Relaxed structures: TaSe2H

In TaSe2H, a fraction x of the Ta atoms was replaced by Nb. Every composition used one cell of 12 atoms with 3 of these sites, and the atoms and the lattice relaxed.

TaSe2H (started in Cm), relaxed in rev-vdW-DF2 (CP2K):
{"group": "R3m", "cell": {"a": 3.428, "c": 20.132}, "sites": [["H", "3a", 0, 0, 0.3332], ["Se", "3a", 0, 0, 0.579], ["Se", "3a", 0, 0, 0.7544], ["Ta", "3a", 0, 0, 0.0001]]}

Ta2NbSe6H3 (Cm), relaxed in rev-vdW-DF2 (CP2K):
{"group": "Cm", "cell": {"a": 5.94, "b": 10.288, "c": 6.988, "beta": 106.45}, "sites": [["H", "2a", 0.1671, 0.5, 0.0005], ["H", "4b", 0.1667, 0.1665, 0.0004], ["Nb", "2a", 0.4999, 0.5, 0.9998], ["Se", "2a", 0.2465, 0, 0.736], ["Se", "2a", 0.4224, 0, 0.264], ["Se", "4b", 0.2448, 0.3328, 0.736], ["Se", "4b", 0.4207, 0.3328, 0.264], ["Ta", "4b", 0.4999, 0.1667, 0.9997]]}

TaNb2Se6H3 (Cm), relaxed in rev-vdW-DF2 (CP2K):
{"group": "Cm", "cell": {"a": 5.941, "b": 10.29, "c": 6.982, "beta": 106.47}, "sites": [["H", "2a", 0, 0, 0.0005], ["H", "4b", 0.0002, 0.3333, 0.0005], ["Nb", "4b", 0.3333, 0.3333, 0.9998], ["Se", "2a", 0.0773, 0.5, 0.7352], ["Se", "2a", 0.2538, 0.5, 0.2648], ["Se", "4b", 0.079, 0.1661, 0.7352], ["Se", "4b", 0.2555, 0.1661, 0.2648], ["Ta", "2a", 0.3332, 0, 0.9997]]}

NbSe2H (R3m), relaxed in rev-vdW-DF2 (CP2K):
{"group": "R3m", "cell": {"a": 3.43, "c": 20.062}, "sites": [["H", "3a", 0, 0, 0.3332], ["Nb", "3a", 0, 0, 0.0001], ["Se", "3a", 0, 0, 0.5781], ["Se", "3a", 0, 0, 0.7552]]}
